Computed properties of GePb10C (P3m1)

This crystal was modelled from GeSi10C (P3m1; itself made from Si by substitution) by replacing Si by Pb.

Structure relaxed by r2SCAN in our DFT code. Relaxed separately: PBEsol (our DFT code) and r2SCAN+SOC (our DFT code).

Computing times, on virtual CPUs of a shared AMD EPYC server
Method | k-points | One run
r2SCAN (our DFT code) | 8×8×2 | 1.9 min on 1 CPU
PBEsol (our DFT code) | 8×8×2 | 79 s on 1 CPU
r2SCAN+SOC (our DFT code) | 8×8×2 | 84 s on 4 CPUs
M06-SX (VASP) | 4×4×1 | not given
HSE06 (VASP) | 4×4×1 | not given
One run is the wall time to compute the 12-atom cell from scratch, at fixed geometry with those k-points, plus any analysis of its bands, orbitals and charges, which differs between methods.

A machine-learned potential finds that this structure, once disturbed, distorts and gains at least 120 meV per atom. The formation energy's elemental references include diamond-cubic C. The density of states is a broadened average over interpolated bands, and can be 20% or more from the value at the Fermi level itself.

data_GePb10C
_symmetry_space_group_name_H-M 'P3m1'
_symmetry_Int_Tables_number 156
_cell_length_a 4.619
_cell_length_b 4.619
_cell_length_c 23.531
_cell_angle_alpha 90
_cell_angle_beta 90
_cell_angle_gamma 120
loop_
_atom_site_label
_atom_site_fract_x
_atom_site_fract_y
_atom_site_fract_z
C1 0.3333 0.6667 0.9239
Pb1 0 0 0.1
Pb2 0.3333 0.6667 0.2827
Pb3 0 0 0.2292
Pb4 0.6667 0.3333 0.4628
Pb5 0.3333 0.6667 0.4094
Pb6 0 0 0.6434
Pb7 0.6667 0.3333 0.5896
Pb8 0.3333 0.6667 0.8287
Pb9 0 0 0.7695
Pb10 0.6667 0.3333 0.9459
Ge1 0.6667 0.3333 0.0649

Method | Formation energy (eV/atom) | Volume per atom (Å³) | Bulk modulus (GPa) | Density of states within 0.4 eV of E_F (states/eV per atom)
r2SCAN | 0.516 | 36.23 | n/a | 0.33
PBEsol | 0.634 | 35.50 | 34 | 0.38
r2SCAN+SOC | 0.485 | 36.28 | n/a | 0.29

It has no band gap in r2SCAN, and the states at the Fermi level are mainly Pb p. BEEF-vdW in the program VASP disagrees on the volume per atom, giving 39.35 Å³. The machine-learned potential PET-OMat-S has no result, as its cell changes shape by over a third as it relaxes.

At 0 K, r2SCAN finds no imaginary vibration at the zone centre. In r2SCAN it is unstable against its elements.